Relaxed structures: S

Hydrostatic pressure was applied to S. The atoms and the lattice relaxed at each pressure.

S (C2/m), relaxed in r2SCAN+D3(BJ) (VASP):
{"group": "C2/m", "cell": {"a": 10.531, "b": 7.482, "c": 5.266, "beta": 114.31}, "sites": [["S", "4i", 0.1511, 0, 0.3126], ["S", "4i", 0.2273, 0, 0.7033], ["S", "8j", 0.0388, 0.257, 0.695]]}

S (C2/m), relaxed in rev-vdW-DF2 (VASP):
{"group": "C2/m", "cell": {"a": 10.506, "b": 7.44, "c": 5.24, "beta": 114.22}, "sites": [["S", "4i", 0.1533, 0, 0.3095], ["S", "4i", 0.2305, 0, 0.7059], ["S", "8j", 0.0392, 0.2595, 0.6979]]}

S (C2/m), at 2 GPa, relaxed in r2SCAN+D3(BJ) (VASP):
{"group": "C2/m", "cell": {"a": 10.221, "b": 7.19, "c": 5.095, "beta": 113.98}, "sites": [["S", "4i", 0.1564, 0, 0.3053], ["S", "4i", 0.2345, 0, 0.7072], ["S", "8j", 0.0397, 0.2623, 0.7006]]}

S (C2/m), at 2 GPa, relaxed in rev-vdW-DF2 (VASP):
{"group": "C2/m", "cell": {"a": 10.23, "b": 7.122, "c": 5.07, "beta": 113.83}, "sites": [["S", "4i", 0.1591, 0, 0.3013], ["S", "4i", 0.238, 0, 0.709], ["S", "8j", 0.0399, 0.2645, 0.7034]]}

S (C2/m), at 4 GPa, relaxed in r2SCAN+D3(BJ) (VASP):
{"group": "C2/m", "cell": {"a": 10.064, "b": 6.997, "c": 4.993, "beta": 113.76}, "sites": [["S", "4i", 0.1599, 0, 0.3006], ["S", "4i", 0.2387, 0, 0.7093], ["S", "8j", 0.0401, 0.2645, 0.7039]]}

S (C2/m), at 4 GPa, relaxed in rev-vdW-DF2 (VASP):
{"group": "C2/m", "cell": {"a": 10.138, "b": 6.86, "c": 4.964, "beta": 113.59}, "sites": [["S", "4i", 0.164, 0, 0.2962], ["S", "4i", 0.2431, 0, 0.711], ["S", "8j", 0.0401, 0.2667, 0.707]]}

S (C2/m), at 8 GPa, relaxed in r2SCAN+D3(BJ) (VASP):
{"group": "C2/m", "cell": {"a": 9.928, "b": 6.666, "c": 4.854, "beta": 113.43}, "sites": [["S", "4i", 0.1657, 0, 0.2943], ["S", "4i", 0.2449, 0, 0.7123], ["S", "8j", 0.0402, 0.2667, 0.7086]]}

S (C2/m), at 8 GPa, relaxed in rev-vdW-DF2 (VASP):
{"group": "C2/m", "cell": {"a": 10.128, "b": 6.383, "c": 4.862, "beta": 113.81}, "sites": [["S", "4i", 0.1741, 0, 0.2888], ["S", "4i", 0.2448, 0.5, 0.2886], ["S", "8j", 0.0413, 0.2678, 0.7111]]}
